Relaxed structures: Sr2ZrO4

A uniaxial stress strained Sr2ZrO4 along [001]. Positive strain is tensile. Indices refer to the conventional cell of the ordered crystal (I4/mmm). The atoms and the rest of the lattice relaxed, so that the only stress is the imposed one.

Sr2ZrO4 (I4/mmm), unstable to distortion according to a learned potential, relaxed in PBEsol (Quantum ESPRESSO):
{"group": "I4/mmm", "cell": {"a": 4.102, "c": 12.637}, "sites": [["O", "4c", 0, 0.5, 0], ["O", "4e", 0, 0, 0.166], ["Sr", "4e", 0, 0, 0.3532], ["Zr", "2a", 0, 0, 0]]}

Sr2ZrO4 (I4/mmm), -0.8% uniaxial strain along [001], relaxed in PBEsol (Quantum ESPRESSO):
{"group": "I4/mmm", "cell": {"a": 4.11, "c": 12.536}, "sites": [["O", "4c", 0, 0.5, 0], ["O", "4e", 0, 0, 0.1665], ["Sr", "4e", 0, 0, 0.3538], ["Zr", "2a", 0, 0, 0]]}

Sr2ZrO4 (I4/mmm), -1.6% uniaxial strain along [001], relaxed in PBEsol (Quantum ESPRESSO):
{"group": "I4/mmm", "cell": {"a": 4.118, "c": 12.435}, "sites": [["O", "4c", 0, 0.5, 0], ["O", "4e", 0, 0, 0.167], ["Sr", "4e", 0, 0, 0.3544], ["Zr", "2a", 0, 0, 0]]}

Sr2ZrO4 (I4/mmm), -2.4% uniaxial strain along [001], relaxed in PBEsol (Quantum ESPRESSO):
{"group": "I4/mmm", "cell": {"a": 4.127, "c": 12.334}, "sites": [["O", "4c", 0, 0.5, 0], ["O", "4e", 0, 0, 0.1675], ["Sr", "4e", 0, 0, 0.3551], ["Zr", "2a", 0, 0, 0]]}

Sr2ZrO4 (I4/mmm), -2.4% uniaxial strain along [001], other dimensions held, relaxed in PBEsol (Quantum ESPRESSO):
{"group": "I4/mmm", "cell": {"a": 4.102, "c": 12.334}, "sites": [["O", "4c", 0, 0.5, 0], ["O", "4e", 0, 0, 0.1676], ["Sr", "4e", 0, 0, 0.3548], ["Zr", "2a", 0, 0, 0]]}
